Relaxed structures: Nb3TiC2Ge2

One point defect at a time was put into Nb3TiC2Ge2: Ti-on-Nb antisite (site 2 of 3); C interstitial; Ti interstitial. The perfect cell has 32 atoms. Its lattice was held, and the atoms relaxed.

A neutral Ti-on-Nb antisite (site 2 of 3) in Nb3TiC2Ge2 (P3m1), 32-atom cell, relaxed in r2SCAN:
{"group": "P3m1", "cell": {"a": 6.4, "c": 12.714}, "sites": [["C", "1c", "2/3", "1/3", 0.4098], ["C", "1c", "2/3", "1/3", 0.9137], ["C", "3d", 0.1636, 0.3273, 0.4105], ["C", "3d", 0.1671, 0.3341, 0.9136], ["Ge", "1a", 0, 0, 0.1566], ["Ge", "1b", "1/3", "2/3", 0.6599], ["Ge", "3d", 0.0016, 0.5008, 0.1566], ["Ge", "3d", 0.3272, 0.1636, 0.6591], ["Nb", "1a", 0, 0, 0.8186], ["Nb", "1b", "1/3", "2/3", 0.3174], ["Nb", "3d", 0.0013, 0.5006, 0.5026], ["Nb", "3d", 0.3327, 0.1663, 0.3164], ["Nb", "3d", 0.5003, 0.0005, 0.8177], ["Ti", "1a", 0, 0, 0.5004], ["Ti", "1b", "1/3", "2/3", 0.0003], ["Ti", "3d", 0.3334, 0.1667, 0.0008]]}

A neutral Ti-on-Nb antisite (site 2 of 3) in Nb3TiC2Ge2 (P3m1), 32-atom cell, relaxed in PBEsol:
{"group": "P3m1", "cell": {"a": 6.319, "c": 12.764}, "sites": [["C", "1c", "2/3", "1/3", 0.4096], ["C", "1c", "2/3", "1/3", 0.914], ["C", "3d", 0.1641, 0.3282, 0.4104], ["C", "3d", 0.167, 0.3341, 0.914], ["Ge", "1a", 0, 0, 0.1563], ["Ge", "1b", "1/3", "2/3", 0.6599], ["Ge", "3d", 0.0013, 0.5006, 0.1563], ["Ge", "3d", 0.3269, 0.1635, 0.6591], ["Nb", "1a", 0, 0, 0.8192], ["Nb", "1b", "1/3", "2/3", 0.3174], ["Nb", "3d", 0.001, 0.5005, 0.5023], ["Nb", "3d", 0.3327, 0.1663, 0.3165], ["Nb", "3d", 0.5002, 0.0005, 0.8184], ["Ti", "1a", 0, 0, 0.4997], ["Ti", "1b", "1/3", "2/3", 0.0002], ["Ti", "3d", 0.3334, 0.1667, 0.0005]]}

A neutral C interstitial in Nb3TiC2Ge2 (P3m1), 32-atom cell, relaxed in r2SCAN:
{"group": "P3m1", "cell": {"a": 6.4, "c": 12.714}, "sites": [["C", "1b", "1/3", "2/3", 0.1525], ["C", "1c", "2/3", "1/3", 0.4084], ["C", "1c", "2/3", "1/3", 0.9082], ["C", "3d", 0.1661, 0.3322, 0.9093], ["C", "3d", 0.1679, 0.3358, 0.4093], ["Ge", "1a", 0, 0, 0.1537], ["Ge", "1b", "1/3", "2/3", 0.6576], ["Ge", "3d", 0.3322, 0.1661, 0.6577], ["Ge", "3d", 0.5103, 0.0207, 0.1528], ["Nb", "1a", 0, 0, 0.5001], ["Nb", "1a", 0, 0, 0.815], ["Nb", "1b", "1/3", "2/3", 0.3175], ["Nb", "3d", 0.3324, 0.1662, 0.3161], ["Nb", "3d", 0.5001, 0.0003, 0.8139], ["Nb", "3d", 0.5007, 0.0015, 0.5024], ["Ti", "1b", "1/3", "2/3", 0.9942], ["Ti", "3d", 0.3341, 0.1671, 0.9949]]}

A neutral C interstitial in Nb3TiC2Ge2 (P3m1), 32-atom cell, relaxed in PBEsol:
{"group": "P3m1", "cell": {"a": 6.319, "c": 12.764}, "sites": [["C", "1b", "1/3", "2/3", 0.1527], ["C", "1c", "2/3", "1/3", 0.4082], ["C", "1c", "2/3", "1/3", 0.9089], ["C", "3d", 0.1663, 0.3327, 0.9097], ["C", "3d", 0.1678, 0.3355, 0.4089], ["Ge", "1a", 0, 0, 0.1534], ["Ge", "1b", "1/3", "2/3", 0.6578], ["Ge", "3d", 0.3324, 0.1662, 0.6579], ["Ge", "3d", 0.5117, 0.0234, 0.1525], ["Nb", "1a", 0, 0, 0.4998], ["Nb", "1a", 0, 0, 0.8157], ["Nb", "1b", "1/3", "2/3", 0.3166], ["Nb", "3d", 0.3324, 0.1662, 0.316], ["Nb", "3d", 0.5, 0, 0.815], ["Nb", "3d", 0.5005, 0.0011, 0.5016], ["Ti", "1b", "1/3", "2/3", 0.995], ["Ti", "3d", 0.3335, 0.1667, 0.9947]]}

A neutral Ti interstitial in Nb3TiC2Ge2 (P3m1), 32-atom cell, relaxed in r2SCAN:
33
Lattice="6.3999 0 0 -3.2 5.5425 0 0 0 12.7139" pbc="T T T"
Ge 4.878 0.375 1.907
Ti 0.767 1.237 1.947
Ge 3.085 2.041 1.905
Ge 0.368 3.65 1.907
Ge -1.971 4.37 1.905
Nb 4.804 2.601 3.977
Nb -0.048 5.402 3.976
Nb 1.588 2.613 4.123
Nb 3.185 5.38 4.123
C 1.575 0.77 5.24
C 4.753 0.77 5.215
C 3.22 3.516 5.236
C -0.036 3.56 5.215
Nb -0.029 1.696 6.399
Nb 3.19 1.686 6.402
Nb -1.61 4.456 6.402
Nb 1.573 4.466 6.397
Ge 1.574 2.62 8.341
Ge 4.77 2.621 8.342
Ge -0.015 5.383 8.341
Ge 3.173 5.389 8.341
Nb -0.041 1.703 10.278
Nb 3.174 1.691 10.299
Nb -1.622 4.467 10.299
Nb 1.569 4.469 10.289
C 1.559 0.78 11.478
C 4.746 0.781 11.472
C 3.199 3.528 11.477
C -0.049 3.561 11.472
Ti 1.566 2.636 12.486
Ti 3.155 5.387 12.486
Ti 4.815 2.595 12.639
Ti -0.064 5.412 12.634

A neutral Ti interstitial in Nb3TiC2Ge2 (P3m1), 32-atom cell, relaxed in PBEsol:
33
Lattice="6.3191 0 0 -3.1595 5.4725 0 0 0 12.7636" pbc="T T T"
Ge 4.817 0.36 1.912
Ge 3.042 2.038 1.908
Ge 0.372 3.608 1.913
Ge -1.968 4.306 1.908
Ti 0.759 1.22 1.95
Nb 4.743 2.568 3.99
Nb -0.05 5.335 3.989
Nb 1.573 2.581 4.128
Nb 3.147 5.307 4.128
C 1.556 0.76 5.248
C 4.694 0.758 5.22
C -0.033 3.516 5.22
C 3.178 3.472 5.247
Nb -0.029 1.675 6.407
Nb 3.149 1.663 6.415
Nb -1.589 4.401 6.415
Nb 1.556 4.408 6.408
Ge 1.553 2.583 8.375
Ge 4.709 2.588 8.376
Ge -0.013 5.314 8.375
Ge 3.135 5.324 8.375
Nb -0.04 1.682 10.337
Nb 1.549 4.412 10.344
Nb 3.133 1.669 10.351
Nb -1.602 4.412 10.351
C 1.538 0.771 11.534
C 4.687 0.768 11.535
C -0.045 3.517 11.535
C 3.158 3.483 11.532
Ti 1.551 2.604 12.548
Ti 3.116 5.315 12.548
Ti 4.754 2.562 12.692
Ti -0.069 5.347 12.686
